Relaxed structures: In12C2P3N

Biaxial strain was applied to In12C2P3N in the (001) plane. Positive strain is tensile. Indices refer to the conventional cell of the ordered crystal (P1). The atoms and the rest of the lattice relaxed, so that the only stress is the imposed one.

In12C2P3N (P1), relaxed in HSE06:
18
Lattice="1.8569 -6.0894 0.0189 -7.4136 -0.0018 0.0006 -0.0311 0.854 -8.1792" pbc="T T T"
C -1.942 -5.185 -8.097
C -7.382 0.819 -8.133
In -5.438 -3.078 -7.158
In -2.03 -3.053 -7.132
In -1.882 0.234 -6.744
In -5.576 0.34 -6.606
N -3.733 -3.481 -5.506
P -0.023 -3.451 -5.429
In -3.725 -1.287 -4.682
In -0.006 -1.006 -4.422
In -5.352 -4.185 -3.868
In -2.065 -4.195 -3.821
P -5.521 -1.818 -2.736
P -1.913 -1.717 -2.721
In -3.693 -5.503 -1.455
In -0.025 -5.361 -1.416
In 0.005 -2.231 -0.882
In -3.728 -2.122 -0.808

In12C2P3N (P1), -1.2% biaxial strain in the (001) plane, relaxed in r2SCAN:
18
Lattice="1.8446 -5.9983 0.0299 -7.3519 0.0021 -0.0048 -0.0374 0.8554 -8.313" pbc="T T T"
C -7.341 0.821 -8.274
C -1.926 -5.111 -8.217
In -5.395 -2.992 -7.24
In -2.013 -2.981 -7.216
In -1.874 0.2 -6.871
In -5.551 0.296 -6.753
N -3.703 -3.39 -5.593
P -0.024 -3.415 -5.509
In -3.687 -1.205 -4.736
In -0.005 -0.974 -4.499
In -5.302 -4.103 -3.934
In -2.062 -4.138 -3.9
P -5.478 -1.75 -2.783
P -1.89 -1.666 -2.765
In -3.655 -5.367 -1.446
In -0.016 -5.274 -1.39
In 0.006 -2.225 -0.925
In -3.7 -2.136 -0.857

In12C2P3N (P1), -1.2% biaxial strain in the (001) plane, relaxed in PBEsol:
18
Lattice="1.8295 -5.936 0.02 -7.2998 -0.0004 -0.0019 -0.0336 0.8342 -8.2643" pbc="T T T"
C -1.907 -5.066 -8.178
C -7.289 0.805 -8.23
In -5.363 -2.961 -7.2
In -1.989 -2.952 -7.179
In -1.856 0.184 -6.837
In -5.509 0.288 -6.705
N -3.675 -3.379 -5.568
P -0.022 -3.4 -5.469
In -3.656 -1.204 -4.717
In -0.011 -0.966 -4.49
In -5.263 -4.075 -3.894
In -2.047 -4.128 -3.874
P -5.441 -1.726 -2.772
P -1.876 -1.665 -2.753
In -3.634 -5.299 -1.439
In -0.014 -5.219 -1.405
In 0.01 -2.203 -0.915
In -3.677 -2.12 -0.854

In12C2P3N (P1), -1.2% biaxial strain in the (001) plane, relaxed in HSE06:
18
Lattice="1.8325 -6.0169 0.0441 -7.3254 -0.0046 -0.0001 -0.0312 0.8797 -8.2976" pbc="T T T"
C -7.308 0.837 -8.251
C -1.918 -5.107 -8.183
In -5.375 -2.997 -7.218
In -2.009 -2.982 -7.192
In -1.861 0.233 -6.855
In -5.522 0.316 -6.739
N -3.691 -3.387 -5.574
P -0.025 -3.39 -5.489
In -3.672 -1.217 -4.727
In -0.008 -0.96 -4.473
In -5.28 -4.107 -3.926
In -2.044 -4.148 -3.878
P -5.456 -1.763 -2.77
P -1.888 -1.676 -2.753
In -3.65 -5.399 -1.423
In -0.022 -5.295 -1.373
In 0.006 -2.223 -0.915
In -3.686 -2.133 -0.84

In12C2P3N (P1), +1.2% biaxial strain in the (001) plane, relaxed in r2SCAN:
18
Lattice="1.8894 -6.144 -0.0127 -7.5305 0.0022 -0.0031 -0.0361 0.8175 -8.0969" pbc="T T T"
C -1.98 -5.265 -8.054
C -7.485 0.793 -8.057
In -5.524 -3.154 -7.129
In -2.061 -3.117 -7.102
In -1.913 0.206 -6.665
In -5.66 0.335 -6.513
N -3.788 -3.562 -5.462
P -0.027 -3.537 -5.396
In -3.793 -1.338 -4.658
In 0.003 -1.057 -4.408
In -5.446 -4.25 -3.826
In -2.111 -4.223 -3.79
P -5.61 -1.854 -2.716
P -1.94 -1.725 -2.706
In -3.743 -5.578 -1.503
In -0.035 -5.406 -1.462
In 0.002 -2.242 -0.867
In -3.784 -2.126 -0.797

In12C2P3N (P1), +1.2% biaxial strain in the (001) plane, relaxed in PBEsol:
18
Lattice="1.8739 -6.0802 -0.0155 -7.4772 -0.0004 -0.0004 -0.0327 0.806 -8.0481" pbc="T T T"
C -1.961 -5.213 -8.006
C -7.439 0.783 -8.013
In -5.488 -3.111 -7.076
In -2.041 -3.079 -7.055
In -1.897 0.196 -6.63
In -5.621 0.317 -6.478
N -3.762 -3.528 -5.432
P -0.025 -3.503 -5.353
In -3.76 -1.316 -4.627
In -0.003 -1.037 -4.392
In -5.404 -4.212 -3.796
In -2.097 -4.212 -3.773
P -5.573 -1.828 -2.704
P -1.923 -1.725 -2.69
In -3.722 -5.501 -1.485
In -0.026 -5.353 -1.458
In 0.006 -2.225 -0.859
In -3.759 -2.117 -0.797

In12C2P3N (P1), +1.2% biaxial strain in the (001) plane, relaxed in HSE06:
18
Lattice="1.877 -6.1629 0.0021 -7.5034 -0.0047 -0.0063 -0.0386 0.8386 -8.078" pbc="T T T"
C -1.978 -5.267 -8.018
C -7.455 0.808 -8.04
In -5.513 -3.161 -7.111
In -2.061 -3.123 -7.082
In -1.908 0.237 -6.648
In -5.639 0.356 -6.501
N -3.785 -3.565 -5.445
P -0.039 -3.522 -5.37
In -3.785 -1.352 -4.653
In 0.001 -1.052 -4.382
In -5.434 -4.259 -3.821
In -2.114 -4.223 -3.771
P -5.589 -1.871 -2.705
P -1.941 -1.732 -2.699
In -3.73 -5.613 -1.485
In -0.036 -5.425 -1.449
In -0.002 -2.235 -0.855
In -3.768 -2.125 -0.784

In12C2P3N (P1), +2.4% biaxial strain in the (001) plane, relaxed in r2SCAN:
18
Lattice="1.9118 -6.2168 -0.0199 -7.6198 0.0022 -0.0104 -0.0441 0.8156 -8.0154" pbc="T T T"
C -2.014 -5.336 -7.984
C -7.553 0.792 -7.976
In -5.597 -3.223 -7.092
In -2.09 -3.176 -7.058
In -1.94 0.219 -6.589
In -5.723 0.356 -6.43
N -3.832 -3.627 -5.408
P -0.037 -3.591 -5.346
In -3.85 -1.389 -4.635
In 0.007 -1.091 -4.373
In -5.522 -4.308 -3.788
In -2.157 -4.245 -3.75
P -5.676 -1.892 -2.694
P -1.968 -1.739 -2.684
In -3.781 -5.676 -1.519
In -0.058 -5.472 -1.485
In -0.004 -2.243 -0.846
In -3.828 -2.134 -0.776

In12C2P3N (P1), +2.4% biaxial strain in the (001) plane, relaxed in PBEsol:
18
Lattice="1.8962 -6.1523 -0.0228 -7.5658 -0.0004 -0.0044 -0.0374 0.8052 -7.9579" pbc="T T T"
C -1.994 -5.282 -7.926
C -7.512 0.783 -7.924
In -5.555 -3.177 -7.026
In -2.07 -3.136 -7.002
In -1.924 0.209 -6.543
In -5.683 0.336 -6.388
N -3.807 -3.589 -5.371
P -0.032 -3.553 -5.299
In -3.815 -1.363 -4.594
In 0.004 -1.068 -4.35
In -5.474 -4.271 -3.756
In -2.134 -4.236 -3.727
P -5.639 -1.869 -2.675
P -1.949 -1.737 -2.665
In -3.76 -5.598 -1.499
In -0.037 -5.419 -1.472
In -0.001 -2.23 -0.836
In -3.801 -2.122 -0.774

In12C2P3N (P1), +2.4% biaxial strain in the (001) plane, relaxed in HSE06:
18
Lattice="1.8992 -6.236 -0.0032 -7.5924 -0.0047 -0.014 -0.0471 0.8385 -7.9983" pbc="T T T"
C -7.518 0.808 -7.959
C -2.009 -5.339 -7.948
In -5.588 -3.228 -7.075
In -2.092 -3.182 -7.037
In -1.935 0.252 -6.574
In -5.702 0.377 -6.421
N -3.828 -3.63 -5.388
P -0.05 -3.576 -5.319
In -3.844 -1.399 -4.63
In 0.006 -1.085 -4.348
In -5.51 -4.315 -3.785
In -2.165 -4.244 -3.733
P -5.655 -1.908 -2.681
P -1.969 -1.745 -2.677
In -3.766 -5.71 -1.5
In -0.062 -5.491 -1.472
In -0.008 -2.234 -0.834
In -3.811 -2.135 -0.764

In12C2P3N (P1), +2.4% biaxial strain in the (001) plane, other dimensions held, relaxed in r2SCAN:
18
Lattice="1.9118 -6.2169 0.0056 -7.6198 0.0022 -0.0023 -0.0357 0.8521 -8.1975" pbc="T T T"
C -2.005 -5.306 -8.132
C -7.546 0.809 -8.133
In -5.587 -3.19 -7.21
In -2.09 -3.144 -7.168
In -1.926 0.239 -6.753
In -5.717 0.364 -6.598
N -3.826 -3.586 -5.515
P -0.025 -3.556 -5.46
In -3.846 -1.354 -4.712
In 0.008 -1.066 -4.436
In -5.499 -4.281 -3.886
In -2.144 -4.232 -3.837
P -5.67 -1.87 -2.741
P -1.966 -1.72 -2.73
In -3.791 -5.658 -1.493
In -0.081 -5.466 -1.452
In 0 -2.247 -0.89
In -3.827 -2.143 -0.801

In12C2P3N (P1), +2.4% biaxial strain in the (001) plane, other dimensions held, relaxed in PBEsol:
18
Lattice="1.8962 -6.1523 0 -7.5658 -0.0004 0 -0.0326 0.8368 -8.1513" pbc="T T T"
C -1.99 -5.26 -8.086
C -7.514 0.801 -8.101
In -5.548 -3.146 -7.157
In -2.071 -3.111 -7.129
In -1.918 0.224 -6.715
In -5.684 0.344 -6.567
N -3.806 -3.552 -5.495
P -0.026 -3.524 -5.423
In -3.812 -1.332 -4.68
In 0.005 -1.049 -4.422
In -5.46 -4.245 -3.861
In -2.129 -4.224 -3.824
P -5.633 -1.848 -2.73
P -1.949 -1.721 -2.716
In -3.764 -5.581 -1.481
In -0.039 -5.418 -1.439
In 0.002 -2.234 -0.883
In -3.801 -2.131 -0.803

In12C2P3N (P1), +2.4% biaxial strain in the (001) plane, other dimensions held, relaxed in HSE06:
18
Lattice="1.8992 -6.236 0.0183 -7.5924 -0.0048 0.0029 -0.0291 0.8735 -8.1776" pbc="T T T"
C -1.987 -5.309 -8.094
C -7.488 0.815 -8.091
In -5.572 -3.202 -7.19
In -2.083 -3.149 -7.143
In -1.903 0.273 -6.74
In -5.677 0.384 -6.576
N -3.809 -3.593 -5.486
P -0.027 -3.54 -5.434
In -3.84 -1.368 -4.706
In 0.006 -1.062 -4.407
In -5.478 -4.292 -3.873
In -2.14 -4.228 -3.817
P -5.645 -1.888 -2.721
P -1.967 -1.724 -2.72
In -3.785 -5.694 -1.469
In -0.118 -5.477 -1.455
In -0.002 -2.235 -0.879
In -3.81 -2.144 -0.782
